Relaxed structures: GaP

In GaP, every P atom was replaced by N or As. Each began in the structure of GaP, and the atoms and the lattice relaxed within its symmetry.

GaP (R-3m), relaxed in PBE+D3(BJ) (GPAW):
{"group": "R-3m", "cell": {"a": 3.865, "c": 19.216}, "sites": [["Ga", "6c", 0, 0, 0.4359], ["P", "6c", 0, 0, 0.0573]]}

GaAs (R-3m), relaxed in PBE+D3(BJ) (GPAW):
{"group": "R-3m", "cell": {"a": 4.034, "c": 20.005}, "sites": [["As", "6c", 0, 0, 0.0614], ["Ga", "6c", 0, 0, 0.4381]]}
